Computed properties of Sc2YAlO6 (R-3)

Sc2YAlO6 was modelled from La2YAlO6 (R-3; itself made from LaAlO3 by substitution) by replacing La by Sc.

r2SCAN: meta-GGA DFT (VASP), gave the structure
HSE06: hybrid DFT (VASP), at the r2SCAN geometry
PBEsol: plane-wave DFT (VASP), relaxed for itself
SevenNet-0: machine-learned potential, relaxed for itself

Computing times, on virtual CPUs of a shared Intel Xeon server
Method | k-points | One run
r2SCAN (VASP) | 5×5×5 | 1.9 min on 2 CPUs
PBEsol (VASP) | 5×5×5 | 1.9 min on 1 CPU
MS2 (VASP) | 5×5×5 | 4.2 min on 1 CPU
HSE06 (VASP) | 3×3×3 | 4.1 min on 4 CPUs
SevenNet-0 | n/a | under 1 s on 1 CPU
One run is the wall time to compute the 10-atom cell from scratch, at fixed geometry with those k-points, plus any analysis of its bands, orbitals and charges, which differs between methods.

data_Sc2YAlO6
_symmetry_space_group_name_H-M 'R-3'
_symmetry_Int_Tables_number 148
_cell_length_a 5.475
_cell_length_b 5.475
_cell_length_c 13.622
_cell_angle_alpha 90
_cell_angle_beta 90
_cell_angle_gamma 120
loop_
_atom_site_label
_atom_site_fract_x
_atom_site_fract_y
_atom_site_fract_z
O1 0.2789 0.2816 0.0867
Al1 0 0 0
Y1 0 0 0.5
Sc1 0 0 0.2067

Y has 6 O at 2.26 Å; Sc has 6 O at 2.07 to 2.24 Å; Al has 6 O at 1.94 Å.

Property | r2SCAN | HSE06 | PBEsol | SevenNet-0
Band gap (eV) | 4.89 | 6.10 | 4.38 | n/a
Formation energy (eV/atom) | −3.616 | n/a | −3.403 | −3.325
Volume per atom (Å³) | 11.79 | n/a | 11.68 | 12.09
Bulk modulus (GPa) | n/a | n/a | n/a | 144
Harmonic-mean electron mass (m_e) | 1.820 | n/a | 1.740 | n/a

In r2SCAN the gap is indirect; the valence edge is mainly O p; the conduction edge is mainly Sc d.

At 0 K, SevenNet-0 finds no imaginary vibration in a supercell of 80 atoms.